Relaxed structures: Li4Mg2SiGe

One point defect at a time was put into Li4Mg2SiGe: Mg vacancy (site 3 of 3); F interstitial. The perfect cell has 32 atoms. Its lattice was held, and the atoms relaxed.

A neutral Mg vacancy (site 3 of 3) in Li4Mg2SiGe (Cmm2), 32-atom cell, relaxed in r2SCAN (doubtful: the result may have an error that comes from the set-up or the analysis):
31
Lattice="0 -9.0062 0 -4.5038 -4.5031 -6.3691 4.5038 -4.5031 -6.3691" pbc="T T T"
Ge 0.024 -15.767 -11.134
Ge 0.041 -11.308 -11.148
Li -0.149 -13.348 -9.539
Mg -0.075 -9.087 -9.546
Li -2.252 -6.755 -9.463
Li 2.252 -6.755 -9.547
Li 0.085 -6.54 -8.179
Si -2.218 -13.56 -7.958
Si 2.265 -13.536 -7.972
Si -2.286 -8.955 -7.958
Si 2.238 -8.979 -7.972
Li 0.824 -11.328 -7.434
Li 3.68 -11.188 -7.434
Mg -2.252 -11.258 -6.495
Li -4.437 -8.945 -6.383
Mg -0.082 -8.921 -6.378
Mg -2.252 -6.755 -6.375
Mg -4.422 -4.588 -6.378
Li -0.067 -4.565 -6.383
Mg 2.252 -6.755 -6.274
Li 2.174 -12.728 -5.281
Li 2.33 -9.788 -5.281
Ge -0.024 -11.252 -4.765
Ge -0.041 -6.704 -4.779
Li -2.466 -9.102 -4.563
Li -2.038 -4.407 -4.563
Li -2.252 -6.755 -3.274
Mg 0.075 -8.925 -3.177
Li 2.252 -6.755 -3.185
Li 0.149 -4.664 -3.169
Li -0.085 -2.466 -1.81

A neutral Mg vacancy (site 3 of 3) in Li4Mg2SiGe (Cmm2), 32-atom cell, relaxed in PBEsol (doubtful: the result may have an error that comes from the set-up or the analysis):
31
Lattice="0 -8.973 0 -4.4879 -4.4865 -6.3461 4.4879 -4.4865 -6.3461" pbc="T T T"
Ge 0.023 -15.701 -11.09
Ge 0.04 -11.284 -11.101
Li -0.132 -13.312 -9.497
Mg -0.074 -9.057 -9.512
Li 2.244 -6.73 -9.508
Li -2.244 -6.73 -9.433
Li 0.078 -6.53 -8.139
Si -2.2 -13.514 -7.941
Si 2.248 -13.484 -7.949
Si -2.288 -8.919 -7.941
Si 2.24 -8.949 -7.949
Li 0.812 -11.284 -7.416
Li 3.676 -11.149 -7.416
Mg -2.244 -11.216 -6.479
Li -4.421 -8.917 -6.368
Mg -0.079 -8.891 -6.355
Mg -2.244 -6.73 -6.353
Mg -4.409 -4.569 -6.355
Li -0.067 -4.542 -6.368
Mg 2.244 -6.73 -6.256
Li 2.325 -9.724 -5.245
Li 2.163 -3.736 -5.245
Ge -0.04 -6.662 -4.755
Ge -0.023 -11.218 -4.744
Li -2.446 -9.068 -4.557
Li -2.042 -4.392 -4.557
Li -2.244 -6.73 -3.258
Mg 0.074 -8.889 -3.166
Li 2.244 -6.73 -3.172
Li 0.132 -4.634 -3.15
Li -0.078 -2.443 -1.793

A neutral Mg vacancy (site 3 of 3) in Li4Mg2SiGe (Cmm2), 32-atom cell, relaxed in r2SCAN+D3(BJ)-ATM (doubtful: the result may have an error that comes from the set-up or the analysis):
31
Lattice="0 -8.9392 0 -4.4702 -4.4696 -6.3216 4.4702 -4.4696 -6.3216" pbc="T T T"
Ge 0.04 -11.231 -11.06
Ge 0.023 -15.645 -11.049
Li -0.14 -13.257 -9.467
Mg -0.075 -9.02 -9.475
Li 2.235 -6.704 -9.477
Li -2.235 -6.704 -9.396
Li 0.083 -6.493 -8.117
Si -2.195 -13.459 -7.904
Si 2.244 -13.435 -7.915
Si -2.275 -8.889 -7.904
Si 2.226 -8.913 -7.915
Li 0.808 -11.246 -7.387
Li 3.662 -11.102 -7.387
Mg -2.235 -11.174 -6.446
Li -4.407 -8.88 -6.336
Mg -0.079 -8.857 -6.33
Mg -2.235 -6.704 -6.327
Mg -4.391 -4.552 -6.33
Li -0.063 -4.529 -6.336
Mg 2.235 -6.704 -6.226
Li 2.315 -9.706 -5.233
Li 2.155 -3.703 -5.233
Ge -0.023 -11.172 -4.728
Ge -0.04 -6.648 -4.738
Li -2.446 -9.032 -4.532
Li -2.024 -4.376 -4.532
Mg 0.075 -8.859 -3.154
Li -2.235 -6.704 -3.247
Li 2.235 -6.704 -3.161
Li 0.14 -4.621 -3.145
Li -0.083 -2.446 -1.795

A neutral F interstitial in Li4Mg2SiGe (Cmm2), 32-atom cell, relaxed in r2SCAN:
33
Lattice="0 -9.0062 0 -4.5038 -4.5031 -6.3691 4.5038 -4.5031 -6.3691" pbc="T T T"
Ge 0.043 -15.711 -11.099
Ge 0.044 -11.328 -11.108
Li 1.495 -13.483 -10.599
Li -2.153 -15.775 -9.584
Li -2.163 -11.27 -9.585
Mg 0.06 -9.024 -9.592
Li -0.28 -13.531 -9.317
Si -2.216 -9.011 -8.138
Li 0.068 -6.65 -8.061
Si 2.233 -13.525 -8.002
Li 0.036 -11.405 -8.04
Si 2.284 -9.018 -7.954
Si -2.328 -13.499 -7.902
Li 0.095 -13.529 -6.414
Mg 2.332 -11.302 -6.38
Mg 0.018 -9.002 -6.374
Mg 2.335 -6.746 -6.383
Mg -4.486 -4.517 -6.361
Mg -2.193 -6.891 -6.303
Mg -2.162 -11.024 -6.203
F -1.563 -9.18 -5.107
Ge 0.156 -6.624 -4.772
Li -1.94 -4.481 -4.812
Ge 0.202 -11.487 -4.743
Li 2.41 -9.026 -4.677
Li 2.027 -4.532 -4.561
Mg -0.184 -9.043 -3.386
Li -2.156 -6.686 -3.172
Li -2.165 -2.329 -3.17
Li 0.005 -4.559 -3.122
Li 0.231 -6.723 -1.755
Li 0.185 -2.364 -1.813
Li 0.023 -4.51 -0.099

A neutral F interstitial in Li4Mg2SiGe (Cmm2), 32-atom cell, relaxed in PBEsol:
33
Lattice="0 -8.973 0 -4.4879 -4.4865 -6.3461 4.4879 -4.4865 -6.3461" pbc="T T T"
Mg 0.008 -8.989 -12.678
Ge 0.037 -15.643 -11.05
Ge 0.038 -11.301 -11.054
Li 1.498 -13.45 -10.554
Mg 0.06 -8.989 -9.557
Li -2.151 -15.71 -9.54
Li -2.159 -11.234 -9.54
Li -0.288 -13.48 -9.277
Si -2.218 -8.981 -8.124
Si 2.208 -13.474 -7.978
Li 0.048 -11.36 -8.021
Li 0.063 -6.624 -8.028
Si -2.325 -13.458 -7.864
Si 2.294 -8.987 -7.938
Li 0.084 -13.476 -6.393
Mg 2.323 -11.26 -6.359
Mg 0.04 -8.977 -6.361
Mg 2.326 -6.72 -6.363
Mg -2.177 -6.902 -6.261
Mg -2.159 -11.008 -6.208
F -1.56 -9.093 -5.125
Li -1.953 -4.481 -4.795
Ge 0.19 -11.435 -4.724
Li 2.408 -8.989 -4.67
Ge 0.163 -6.586 -4.745
Li 2.035 -4.511 -4.556
Mg -0.158 -9.002 -3.352
Li -2.143 -6.671 -3.163
Li -2.148 -2.319 -3.163
Li 0.004 -4.529 -3.116
Li 0.186 -2.355 -1.781
Li 0.21 -6.68 -1.745
Li 0.033 -4.497 -0.098

A neutral F interstitial in Li4Mg2SiGe (Cmm2), 32-atom cell, relaxed in r2SCAN+D3(BJ)-ATM:
33
Lattice="0 -8.9392 0 -4.4702 -4.4696 -6.3216 4.4702 -4.4696 -6.3216" pbc="T T T"
Ge 0.04 -15.591 -11.014
Ge 0.042 -11.249 -11.021
Li 1.481 -13.391 -10.514
Li -2.143 -15.655 -9.51
Li -2.151 -11.186 -9.51
Mg 0.062 -8.956 -9.519
Li -0.274 -13.429 -9.249
Si -2.202 -8.945 -8.082
Li 0.036 -11.325 -7.987
Li 0.06 -6.594 -8.002
Si 2.211 -13.424 -7.942
Si 2.28 -8.953 -7.903
Si -2.308 -13.402 -7.845
Li 0.086 -13.426 -6.367
Mg 2.314 -11.215 -6.333
Mg 0.027 -8.939 -6.331
Mg 2.316 -6.698 -6.337
Mg -4.454 -4.483 -6.313
Mg -2.148 -10.956 -6.169
Mg -2.173 -6.855 -6.246
F -1.552 -9.088 -5.075
Li -1.929 -4.456 -4.766
Ge 0.195 -11.399 -4.707
Ge 0.157 -6.567 -4.733
Li 2.4 -8.957 -4.637
Li 2.022 -4.497 -4.534
Mg -0.171 -8.972 -3.351
Li -2.14 -6.643 -3.151
Li 0.012 -4.519 -3.104
Li -2.147 -2.31 -3.15
Li 0.179 -2.353 -1.79
Li 0.214 -6.656 -1.745
Li 0.027 -4.478 -0.094
